Relaxed structures: Ti2Nb3N5

Biaxial strain was applied to Ti2Nb3N5 in the (0001) plane. Positive strain is tensile. The atoms and the rest of the lattice relaxed, so that the only stress is the imposed one.

Ti2Nb3N5 (P-6m2), relaxed in r2SCAN (VASP):
{"group": "P-6m2", "cell": {"a": 2.948, "c": 14.064}, "sites": [["N", "1d", "1/3", "2/3", 0.5], ["N", "2h", "1/3", "2/3", 0.1028], ["N", "2h", "1/3", "2/3", 0.308], ["Nb", "1e", "2/3", "1/3", 0], ["Nb", "2i", "2/3", "1/3", 0.2066], ["Ti", "2i", "2/3", "1/3", 0.4055]]}

Ti2Nb3N5 (P-6m2), relaxed in PBE (CP2K):
{"group": "P-6m2", "cell": {"a": 2.943, "c": 14.03}, "sites": [["N", "1d", "1/3", "2/3", 0.5], ["N", "2h", "1/3", "2/3", 0.1023], ["N", "2h", "1/3", "2/3", 0.3057], ["Nb", "1e", "2/3", "1/3", 0], ["Nb", "2i", "2/3", "1/3", 0.2059], ["Ti", "2i", "2/3", "1/3", 0.4049]]}

Ti2Nb3N5 (P-6m2), -0.8% biaxial strain in the (0001) plane, relaxed in LDA (VASP):
{"group": "P-6m2", "cell": {"a": 2.874, "c": 13.858}, "sites": [["N", "1d", "1/3", "2/3", 0.5], ["N", "2h", "1/3", "2/3", 0.1025], ["N", "2h", "1/3", "2/3", 0.3064], ["Nb", "1e", "2/3", "1/3", 0], ["Nb", "2i", "2/3", "1/3", 0.2063], ["Ti", "2i", "2/3", "1/3", 0.405]]}

Ti2Nb3N5 (P-6m2), +0.8% biaxial strain in the (0001) plane, relaxed in LDA (VASP):
{"group": "P-6m2", "cell": {"a": 2.92, "c": 13.785}, "sites": [["N", "1d", "1/3", "2/3", 0.5], ["N", "2h", "1/3", "2/3", 0.1024], ["N", "2h", "1/3", "2/3", 0.3058], ["Nb", "1e", "2/3", "1/3", 0], ["Nb", "2i", "2/3", "1/3", 0.2061], ["Ti", "2i", "2/3", "1/3", 0.405]]}

Ti2Nb3N5 (P-6m2), +1.6% biaxial strain in the (0001) plane, relaxed in LDA (VASP):
{"group": "P-6m2", "cell": {"a": 2.943, "c": 13.752}, "sites": [["N", "1d", "1/3", "2/3", 0.5], ["N", "2h", "1/3", "2/3", 0.1023], ["N", "2h", "1/3", "2/3", 0.3055], ["Nb", "1e", "2/3", "1/3", 0], ["Nb", "2i", "2/3", "1/3", 0.206], ["Ti", "2i", "2/3", "1/3", 0.405]]}

Ti2Nb3N5 (P-6m2), +1.6% biaxial strain in the (0001) plane, relaxed in r2SCAN (VASP):
{"group": "P-6m2", "cell": {"a": 2.995, "c": 13.995}, "sites": [["N", "1d", "1/3", "2/3", 0.5], ["N", "2h", "1/3", "2/3", 0.1027], ["N", "2h", "1/3", "2/3", 0.3073], ["Nb", "1e", "2/3", "1/3", 0], ["Nb", "2i", "2/3", "1/3", 0.2065], ["Ti", "2i", "2/3", "1/3", 0.4055]]}

Ti2Nb3N5 (P-6m2), +1.6% biaxial strain in the (0001) plane, relaxed in PBE (CP2K):
{"group": "P-6m2", "cell": {"a": 2.99, "c": 13.969}, "sites": [["N", "1d", "1/3", "2/3", 0.5], ["N", "2h", "1/3", "2/3", 0.1022], ["N", "2h", "1/3", "2/3", 0.3051], ["Nb", "1e", "2/3", "1/3", 0], ["Nb", "2i", "2/3", "1/3", 0.2058], ["Ti", "2i", "2/3", "1/3", 0.4049]]}

Ti2Nb3N5 (P-6m2), +1.6% biaxial strain in the (0001) plane, other dimensions held, relaxed in LDA (VASP):
{"group": "P-6m2", "cell": {"a": 2.943, "c": 13.821}, "sites": [["N", "1d", "1/3", "2/3", 0.5], ["N", "2h", "1/3", "2/3", 0.1023], ["N", "2h", "1/3", "2/3", 0.3054], ["Nb", "1e", "2/3", "1/3", 0], ["Nb", "2i", "2/3", "1/3", 0.206], ["Ti", "2i", "2/3", "1/3", 0.405]]}
